Relaxed structures: NiCu2Al

Biaxial strain was applied to NiCu2Al in the (001) plane. Positive strain is tensile. Indices refer to the conventional cell of the ordered crystal (P2/m). The atoms and the rest of the lattice relaxed, so that the only stress is the imposed one.

NiCu2Al (P2/m), -1% biaxial strain in the (001) plane, relaxed in PBE (Quantum ESPRESSO) (doubtful):
{"group": "P2/m", "cell": {"a": 4.186, "b": 2.702, "c": 4.39, "beta": 104.9}, "sites": [["Al", "1f", 0, 0.5, 0.5], ["Cu", "1a", 0, 0, 0], ["Cu", "1e", 0.5, 0.5, 0], ["Ni", "1g", 0.5, 0, 0.5]]}

NiCu2Al (P2/m), -0.5% biaxial strain in the (001) plane, relaxed in PBE (Quantum ESPRESSO) (doubtful):
{"group": "P2/m", "cell": {"a": 4.207, "b": 2.716, "c": 4.375, "beta": 105.03}, "sites": [["Al", "1f", 0, 0.5, 0.5], ["Cu", "1a", 0, 0, 0], ["Cu", "1e", 0.5, 0.5, 0], ["Ni", "1g", 0.5, 0, 0.5]]}

NiCu2Al (P2/m), +0.5% biaxial strain in the (001) plane, relaxed in PBE (Quantum ESPRESSO) (doubtful):
{"group": "P2/m", "cell": {"a": 4.25, "b": 2.743, "c": 4.352, "beta": 105.31}, "sites": [["Al", "1f", 0, 0.5, 0.5], ["Cu", "1a", 0, 0, 0], ["Cu", "1e", 0.5, 0.5, 0], ["Ni", "1g", 0.5, 0, 0.5]]}

NiCu2Al (P2/m), +1% biaxial strain in the (001) plane, relaxed in PBE (Quantum ESPRESSO) (doubtful):
{"group": "P2/m", "cell": {"a": 4.271, "b": 2.757, "c": 4.339, "beta": 105.47}, "sites": [["Al", "1f", 0, 0.5, 0.5], ["Cu", "1a", 0, 0, 0], ["Cu", "1e", 0.5, 0.5, 0], ["Ni", "1g", 0.5, 0, 0.5]]}

NiCu2Al (P2/m), +1% biaxial strain in the (001) plane, other dimensions held, relaxed in PBE (Quantum ESPRESSO) (doubtful):
{"group": "P2/m", "cell": {"a": 4.271, "b": 2.757, "c": 4.369, "beta": 105.23}, "sites": [["Al", "1f", 0, 0.5, 0.5], ["Cu", "1a", 0, 0, 0], ["Cu", "1e", 0.5, 0.5, 0], ["Ni", "1g", 0.5, 0, 0.5]]}
